Relaxed structures: BeZnO2

Films of BeZnO2 with (110) faces were cut to different thicknesses. Each has the bulk's composition, and bare surfaces. The in-plane lattice was held at the bulk's, and all atoms relaxed.

The (110) surface of BeZnO2 (I-42d), 4.5 Å film, relaxed in PBEsol (Quantum ESPRESSO):
12
Lattice="4.9796 0 0 -1.3453 4.7944 0 0 0 16.3824" pbc="T T F"
O 3.321 2.952 6.526
Zn -1.18 4.714 6.761
O 1.774 0.83 6.871
Be 1.969 2.364 6.94
O 1.073 3.191 7.976
Be 2.445 0.034 8.191
Zn 4.3 2.402 8.191
O 4.014 0.502 8.406
Be -1.272 4.657 9.442
O 1.497 0.465 9.511
Zn 1.939 2.259 9.621
O 3.507 3.196 9.856

The (110) surface of BeZnO2 (I-42d), 6.0 Å film, relaxed in PBEsol (Quantum ESPRESSO):
16
Lattice="4.9796 0 0 -1.3453 4.7944 0 0 0 17.8865" pbc="T T F"
O 3.31 2.922 6.521
Zn -1.197 4.689 6.801
O 1.767 0.802 6.877
Be 1.965 2.332 6.962
O 1.075 3.167 7.992
Be 2.462 0.028 8.149
Zn 4.28 2.374 8.136
O 4.037 0.465 8.375
O 1.547 0.465 9.512
Be 4.951 0.028 9.737
Zn 1.791 2.374 9.75
O 3.565 3.167 9.894
Be -0.524 2.332 10.924
O 4.256 0.802 11.01
Zn 1.293 4.689 11.085
O 0.82 2.922 11.365

The (110) surface of BeZnO2 (I-42d), 7.5 Å film, relaxed in PBEsol (Quantum ESPRESSO):
20
Lattice="4.9796 0 0 -1.3453 4.7944 0 0 0 19.3905" pbc="T T F"
O 3.336 2.927 6.516
Zn -1.173 4.693 6.796
O 1.782 0.817 6.886
Be 1.987 2.346 6.95
O 1.091 3.186 7.978
Be 2.479 0.046 8.161
Zn 4.291 2.386 8.157
O 4.056 0.471 8.373
O 1.569 0.475 9.523
Be 4.957 0.017 9.695
Zn 1.784 2.423 9.695
O 3.601 3.155 9.868
O 4.277 0.762 11.018
Zn 2.497 0.018 11.234
Be 4.26 2.396 11.23
O 0.861 2.883 11.412
Be 1.913 2.247 12.44
O 3.329 2.858 12.504
Zn -1.201 4.656 12.594
O 1.717 0.792 12.875

The (110) surface of BeZnO2 (I-42d), 9.0 Å film, relaxed in PBEsol (Quantum ESPRESSO):
24
Lattice="4.9796 0 0 -1.3453 4.7944 0 0 0 20.8946" pbc="T T F"
O 3.334 2.912 6.519
Zn -1.179 4.679 6.8
O 1.779 0.801 6.88
Be 1.985 2.33 6.951
O 1.09 3.17 7.977
Be 2.475 0.028 8.152
Zn 4.293 2.372 8.157
O 4.048 0.458 8.378
O 1.555 0.463 9.509
Be 4.947 0.005 9.704
Zn 1.785 2.41 9.708
O 3.601 3.145 9.868
O 4.273 0.748 11.026
Zn 2.457 0.013 11.186
Be 4.274 2.402 11.191
O 0.883 2.86 11.386
O 3.375 2.855 12.516
Be 1.802 2.425 12.743
Zn 3.62 4.769 12.738
O 1.763 0.773 12.917
Be 1.312 4.727 13.943
O 1.106 3.198 14.014
Zn -0.506 2.282 14.095
O 4.007 0.515 14.376
